Relaxed structures: PbSnSSe

In PbSnSSe, a fraction x of the Se atoms was replaced by Te. Every composition used one cell of 16 atoms with 4 of these sites, and the atoms and the lattice relaxed.

Pb2Sn2S2TeSe (P4/mmm), relaxed in LDA (VASP):
{"group": "P4/mmm", "cell": {"a": 5.971, "c": 6.007}, "sites": [["Pb", "1b", 0, 0, 0.5], ["Pb", "1d", 0.5, 0.5, 0.5], ["S", "2e", 0, 0.5, 0.5], ["Se", "1a", 0, 0, 0], ["Sn", "2f", 0, 0.5, 0], ["Te", "1c", 0.5, 0.5, 0]]}

PbSnSTe (P4/mmm), relaxed in LDA (VASP):
{"group": "P4/mmm", "cell": {"a": 4.286, "c": 6.115}, "sites": [["Pb", "1b", 0, 0, 0.5], ["S", "1d", 0.5, 0.5, 0.5], ["Sn", "1c", 0.5, 0.5, 0], ["Te", "1a", 0, 0, 0]]}
